Relaxed structures: ScAgSnS4

In ScAgSnS4, every Ag atom was replaced by Na, K or Au. Each began in the structure of ScAgSnS4, and the atoms and the lattice relaxed within its symmetry.

ScAgSnS4 (Imma), relaxed in HSE06:
{"group": "Imma", "cell": {"a": 7.595, "b": 7.626, "c": 10.782}, "sites": [["Ag", "4e", 0, 0.25, 0.6338], ["S", "8h", 0, 0.0212, 0.2359], ["S", "8i", 0.2298, 0.25, 0.0069], ["Sc", "4c", 0.25, 0.25, 0.25], ["Sn", "4a", 0, 0, 0]]}

ScAgSnS4 (Imma), relaxed in r2SCAN+D3(BJ)-ATM:
{"group": "Imma", "cell": {"a": 7.54, "b": 7.607, "c": 10.731}, "sites": [["Ag", "4e", 0, 0.25, 0.6343], ["S", "8h", 0, 0.02, 0.2377], ["S", "8i", 0.2329, 0.25, 0.0063], ["Sc", "4c", 0.25, 0.25, 0.25], ["Sn", "4a", 0, 0, 0]]}

ScAgSnS4 (Imma), relaxed in HISS:
{"group": "Imma", "cell": {"a": 7.581, "b": 7.583, "c": 10.745}, "sites": [["Ag", "4e", 0, 0.25, 0.1173], ["S", "8h", 0, 0.022, 0.7434], ["S", "8i", 0.2292, 0.25, 0.5153], ["Sc", "4b", 0, 0, 0.5], ["Sn", "4d", 0.25, 0.25, 0.75]]}

ScNaSnS4 (Imma), relaxed in PBEsol:
{"group": "Imma", "cell": {"a": 7.661, "b": 7.691, "c": 10.987}, "sites": [["Na", "4e", 0, 0.25, 0.634], ["S", "8h", 0, 0.0267, 0.2323], ["S", "8i", 0.2265, 0.25, 0.0115], ["Sc", "4c", 0.25, 0.25, 0.25], ["Sn", "4a", 0, 0, 0]]}

ScNaSnS4 (Imma), relaxed in r2SCAN:
{"group": "Imma", "cell": {"a": 7.708, "b": 7.736, "c": 11.01}, "sites": [["Na", "4e", 0, 0.25, 0.1177], ["S", "8h", 0, 0.0249, 0.7398], ["S", "8i", 0.2246, 0.25, 0.5181], ["Sc", "4b", 0, 0, 0.5], ["Sn", "4d", 0.25, 0.25, 0.75]]}

ScNaSnS4 (Imma), relaxed in r2SCAN+D3(BJ)-ATM:
{"group": "Imma", "cell": {"a": 7.673, "b": 7.697, "c": 10.965}, "sites": [["Na", "4e", 0, 0.25, 0.1178], ["S", "8h", 0, 0.024, 0.74], ["S", "8i", 0.2254, 0.25, 0.5177], ["Sc", "4b", 0, 0, 0.5], ["Sn", "4d", 0.25, 0.25, 0.75]]}

ScNaSnS4 (Imma), relaxed in HISS:
{"group": "Imma", "cell": {"a": 7.643, "b": 7.729, "c": 10.939}, "sites": [["Na", "4e", 0, 0.25, 0.3804], ["S", "8h", 0, 0.0279, 0.7598], ["S", "8i", 0.2251, 0.25, 0.9805], ["Sc", "4a", 0, 0, 0], ["Sn", "4d", 0.25, 0.25, 0.75]]}

ScKSnS4 (Imma), relaxed in PBEsol:
{"group": "Imma", "cell": {"a": 7.87, "b": 7.898, "c": 11.469}, "sites": [["K", "4e", 0, 0.25, 0.1187], ["S", "8h", 0, 0.0348, 0.731], ["S", "8i", 0.2135, 0.25, 0.5263], ["Sc", "4b", 0, 0, 0.5], ["Sn", "4d", 0.25, 0.25, 0.75]]}

ScKSnS4 (Imma), relaxed in r2SCAN:
{"group": "Imma", "cell": {"a": 7.881, "b": 8.02, "c": 11.492}, "sites": [["K", "4e", 0, 0.25, 0.1217], ["S", "8h", 0, 0.037, 0.7326], ["S", "8i", 0.2148, 0.25, 0.5265], ["Sc", "4b", 0, 0, 0.5], ["Sn", "4d", 0.25, 0.25, 0.75]]}

ScKSnS4 (Imma), relaxed in r2SCAN+D3(BJ)-ATM:
{"group": "Imma", "cell": {"a": 7.827, "b": 7.965, "c": 11.5}, "sites": [["K", "4e", 0, 0.25, 0.1218], ["S", "8h", 0, 0.0356, 0.732], ["S", "8i", 0.2162, 0.25, 0.527], ["Sc", "4b", 0, 0, 0.5], ["Sn", "4d", 0.25, 0.25, 0.75]]}

ScKSnS4 (Imma), relaxed in HISS:
{"group": "Imma", "cell": {"a": 7.808, "b": 8.047, "c": 11.34}, "sites": [["K", "4e", 0, 0.25, 0.3748], ["S", "8h", 0, 0.0408, 0.766], ["S", "8i", 0.2152, 0.25, 0.9732], ["Sc", "4a", 0, 0, 0], ["Sn", "4d", 0.25, 0.25, 0.75]]}

ScAuSnS4 (Imma), relaxed in HSE06:
{"group": "Imma", "cell": {"a": 7.542, "b": 7.599, "c": 10.713}, "sites": [["Au", "4e", 0, 0.25, 0.6352], ["S", "8h", 0, 0.0193, 0.238], ["S", "8i", 0.2328, 0.25, 0.0056], ["Sc", "4c", 0.25, 0.25, 0.25], ["Sn", "4a", 0, 0, 0]]}

ScAuSnS4 (Imma), relaxed in r2SCAN+D3(BJ)-ATM:
{"group": "Imma", "cell": {"a": 7.501, "b": 7.587, "c": 10.675}, "sites": [["Au", "4e", 0, 0.25, 0.6357], ["S", "8h", 0, 0.0186, 0.2397], ["S", "8i", 0.2356, 0.25, 0.0053], ["Sc", "4c", 0.25, 0.25, 0.25], ["Sn", "4a", 0, 0, 0]]}

ScAuSnS4 (Imma), relaxed in HISS:
{"group": "Imma", "cell": {"a": 7.517, "b": 7.553, "c": 10.681}, "sites": [["Au", "4e", 0, 0.25, 0.6348], ["S", "8h", 0, 0.0188, 0.2366], ["S", "8i", 0.2312, 0.25, 0.0055], ["Sc", "4c", 0.25, 0.25, 0.25], ["Sn", "4a", 0, 0, 0]]}

ScNaSnS4 (Imma), held on the lattice of ScAgSnS4, relaxed in HSE06:
{"group": "Imma", "cell": {"a": 7.595, "b": 7.627, "c": 10.779}, "sites": [["Na", "4e", 0, 0.25, 0.6329], ["S", "8h", 0, 0.0245, 0.2335], ["S", "8i", 0.226, 0.25, 0.0087], ["Sc", "4c", 0.25, 0.25, 0.25], ["Sn", "4a", 0, 0, 0]]}

ScNaSnS4 (Imma), held on the lattice of ScAgSnS4, relaxed in PBEsol:
{"group": "Imma", "cell": {"a": 7.472, "b": 7.586, "c": 10.684}, "sites": [["Na", "4e", 0, 0.25, 0.6356], ["S", "8h", 0, 0.0251, 0.2356], ["S", "8i", 0.2298, 0.25, 0.0092], ["Sc", "4c", 0.25, 0.25, 0.25], ["Sn", "4a", 0, 0, 0]]}

ScNaSnS4 (Imma), held on the lattice of ScAgSnS4, relaxed in r2SCAN:
{"group": "Imma", "cell": {"a": 7.576, "b": 7.637, "c": 10.774}, "sites": [["Na", "4e", 0, 0.25, 0.6338], ["S", "8h", 0, 0.0242, 0.2344], ["S", "8i", 0.2278, 0.25, 0.0085], ["Sc", "4c", 0.25, 0.25, 0.25], ["Sn", "4a", 0, 0, 0]]}

ScNaSnS4 (Imma), held on the lattice of ScAgSnS4, relaxed in r2SCAN+D3(BJ)-ATM:
{"group": "Imma", "cell": {"a": 7.54, "b": 7.606, "c": 10.732}, "sites": [["Na", "4e", 0, 0.25, 0.6338], ["S", "8h", 0, 0.0236, 0.2348], ["S", "8i", 0.2285, 0.25, 0.0083], ["Sc", "4c", 0.25, 0.25, 0.25], ["Sn", "4a", 0, 0, 0]]}

ScNaSnS4 (Imma), held on the lattice of ScAgSnS4, relaxed in HISS:
{"group": "Imma", "cell": {"a": 7.584, "b": 7.584, "c": 10.739}, "sites": [["Na", "4e", 0, 0.25, 0.1185], ["S", "8h", 0, 0.0254, 0.7416], ["S", "8i", 0.2263, 0.25, 0.5174], ["Sc", "4b", 0, 0, 0.5], ["Sn", "4d", 0.25, 0.25, 0.75]]}
